Relaxed structures: CdHgSSe

In CdHgSSe, one Se atom in 9 was replaced by As, Sb or Te. All runs used one cell of 36 atoms, in which the atoms and the lattice relaxed.

CdHgSSe (P3m1), relaxed in SCAN (VASP):
{"group": "P3m1", "cell": {"a": 4.245, "c": 6.964}, "sites": [["Cd", "1b", "1/3", "2/3", 0.0104], ["Hg", "1a", 0, 0, 0.4875], ["S", "1a", 0, 0, 0.1201], ["Se", "1b", "1/3", "2/3", 0.628]]}

As substituting for Se in CdHgSSe (P3m1), 1 in 9, spin-polarized, relaxed in PBEsol (Quantum ESPRESSO):
{"group": "R3m", "cell": {"a": 12.645, "c": 20.891}, "sites": [["As", "3a", 0, 0, 0.7701], ["Cd", "3a", 0, 0, 0.2277], ["Cd", "3a", 0, 0, 0.5573], ["Cd", "3a", 0, 0, 0.895], ["Cd", "18c", 0.0014, 0.3341, 0.8919], ["Hg", "9b", 0.1037, 0.2074, 0.7148], ["Hg", "9b", 0.1082, 0.5541, 0.0527], ["Hg", "9b", 0.1108, 0.5554, 0.7182], ["S", "9b", 0.1101, 0.555, 0.5969], ["S", "9b", 0.1102, 0.5551, 0.2601], ["S", "9b", 0.1106, 0.5553, 0.9299], ["Se", "3a", 0, 0, 0.1001], ["Se", "3a", 0, 0, 0.4303], ["Se", "18c", 0.0009, 0.3374, 0.4313]]}

Sb substituting for Se in CdHgSSe (P3m1), 1 in 9, spin-polarized, relaxed in PBEsol (Quantum ESPRESSO):
{"group": "R3m", "cell": {"a": 12.673, "c": 21.013}, "sites": [["Cd", "3a", 0, 0, 0.2276], ["Cd", "3a", 0, 0, 0.5557], ["Cd", "3a", 0, 0, 0.9033], ["Cd", "18c", 0.0036, 0.3343, 0.8916], ["Hg", "9b", 0.1078, 0.2155, 0.71], ["Hg", "9b", 0.1084, 0.5542, 0.0521], ["Hg", "9b", 0.1089, 0.5545, 0.7213], ["S", "9b", 0.1082, 0.5541, 0.6], ["S", "9b", 0.1092, 0.5546, 0.2569], ["S", "9b", 0.1105, 0.5553, 0.9297], ["Sb", "3a", 0, 0, 0.772], ["Se", "3a", 0, 0, 0.1006], ["Se", "3a", 0, 0, 0.4294], ["Se", "18c", 0.0022, 0.3381, 0.4316]]}

Te substituting for Se in CdHgSSe (P3m1), 1 in 9, relaxed in PBEsol (Quantum ESPRESSO):
{"group": "R3m", "cell": {"a": 12.734, "c": 20.883}, "sites": [["Cd", "3a", 0, 0, 0.2263], ["Cd", "3a", 0, 0, 0.5589], ["Cd", "3a", 0, 0, 0.9007], ["Cd", "18c", 0.0019, 0.3336, 0.8924], ["Hg", "9b", 0.1029, 0.5514, 0.3802], ["Hg", "9b", 0.1099, 0.5549, 0.7202], ["Hg", "9b", 0.111, 0.222, 0.384], ["S", "9b", 0.1094, 0.5547, 0.5978], ["S", "9b", 0.1096, 0.5548, 0.2592], ["S", "9b", 0.1111, 0.5555, 0.9285], ["Se", "3a", 0, 0, 0.0989], ["Se", "3a", 0, 0, 0.4314], ["Se", "18c", 0.0001, 0.3338, 0.0986], ["Te", "3a", 0, 0, 0.7664]]}

Te substituting for Se in CdHgSSe (P3m1), 1 in 9, relaxed in SCAN (VASP):
{"group": "R3m", "cell": {"a": 12.781, "c": 20.939}, "sites": [["Cd", "3a", 0, 0, 0.226], ["Cd", "3a", 0, 0, 0.5584], ["Cd", "3a", 0, 0, 0.9006], ["Cd", "18c", 0.0002, 0.3334, 0.8921], ["Hg", "9b", 0.1064, 0.5532, 0.3821], ["Hg", "9b", 0.1103, 0.5551, 0.7196], ["Hg", "9b", 0.1109, 0.5555, 0.0513], ["S", "9b", 0.1091, 0.5546, 0.597], ["S", "9b", 0.1103, 0.5552, 0.26], ["S", "9b", 0.1109, 0.5555, 0.9288], ["Se", "3a", 0, 0, 0.0983], ["Se", "3a", 0, 0, 0.4309], ["Se", "18c", 0.0005, 0.3334, 0.0981], ["Te", "3a", 0, 0, 0.766]]}
